Relaxed structures: InGa4AlN6

A uniaxial stress strained InGa4AlN6 along [100]. Positive strain is tensile. Indices refer to the conventional cell of the ordered crystal (Cm). The atoms and the rest of the lattice relaxed, so that the only stress is the imposed one.

InGa4AlN6 (Cm), -1% uniaxial strain along [100], relaxed in LDA (VASP):
{"group": "Cm", "cell": {"a": 11.692, "b": 3.202, "c": 7.654, "beta": 105.27}, "sites": [["Al", "2a", 0.4404, 0, 0.896], ["Ga", "2a", 0.1109, 0, 0.217], ["Ga", "2a", 0.2235, 0.5, 0.949], ["Ga", "2a", 0.2806, 0.5, 0.5534], ["Ga", "2a", 0.3868, 0, 0.2729], ["In", "2a", 0.0565, 0, 0.6152], ["N", "2a", 0.0127, 0.5, 0.1497], ["N", "2a", 0.0676, 0.5, 0.7922], ["N", "2a", 0.189, 0, 0.4756], ["N", "2a", 0.2372, 0, 0.0941], ["N", "2a", 0.3491, 0.5, 0.8201], ["N", "2a", 0.3956, 0.5, 0.4147]]}

InGa4AlN6 (Cm), +1% uniaxial strain along [100], relaxed in LDA (VASP):
{"group": "Cm", "cell": {"a": 11.928, "b": 3.189, "c": 7.604, "beta": 105.34}, "sites": [["Al", "2a", 0.4413, 0, 0.8956], ["Ga", "2a", 0.1111, 0, 0.2165], ["Ga", "2a", 0.2234, 0.5, 0.9474], ["Ga", "2a", 0.2807, 0.5, 0.5533], ["Ga", "2a", 0.3863, 0, 0.2715], ["In", "2a", 0.0561, 0, 0.6128], ["N", "2a", 0.0125, 0.5, 0.151], ["N", "2a", 0.068, 0.5, 0.7934], ["N", "2a", 0.1889, 0, 0.4765], ["N", "2a", 0.237, 0, 0.0949], ["N", "2a", 0.3495, 0.5, 0.8211], ["N", "2a", 0.3952, 0.5, 0.4159]]}

InGa4AlN6 (Cm), +2% uniaxial strain along [100], relaxed in LDA (VASP):
{"group": "Cm", "cell": {"a": 12.046, "b": 3.183, "c": 7.578, "beta": 105.39}, "sites": [["Al", "2a", 0.4416, 0, 0.8954], ["Ga", "2a", 0.1112, 0, 0.2162], ["Ga", "2a", 0.2233, 0.5, 0.9466], ["Ga", "2a", 0.2808, 0.5, 0.5532], ["Ga", "2a", 0.386, 0, 0.2708], ["In", "2a", 0.0559, 0, 0.6115], ["N", "2a", 0.0125, 0.5, 0.1517], ["N", "2a", 0.0681, 0.5, 0.794], ["N", "2a", 0.1889, 0, 0.477], ["N", "2a", 0.2369, 0, 0.0953], ["N", "2a", 0.3497, 0.5, 0.8216], ["N", "2a", 0.3951, 0.5, 0.4165]]}

InGa4AlN6 (Cm), +2% uniaxial strain along [100], other dimensions held, relaxed in LDA (VASP):
{"group": "Cm", "cell": {"a": 12.046, "b": 3.195, "c": 7.64, "beta": 105.59}, "sites": [["Al", "2a", 0.4416, 0, 0.8954], ["Ga", "2a", 0.1112, 0, 0.2164], ["Ga", "2a", 0.2233, 0.5, 0.9471], ["Ga", "2a", 0.2809, 0.5, 0.5531], ["Ga", "2a", 0.3863, 0, 0.2712], ["In", "2a", 0.0563, 0, 0.6123], ["N", "2a", 0.0123, 0.5, 0.1511], ["N", "2a", 0.0679, 0.5, 0.7935], ["N", "2a", 0.1887, 0, 0.4768], ["N", "2a", 0.2369, 0, 0.0953], ["N", "2a", 0.3494, 0.5, 0.8214], ["N", "2a", 0.3952, 0.5, 0.4164]]}
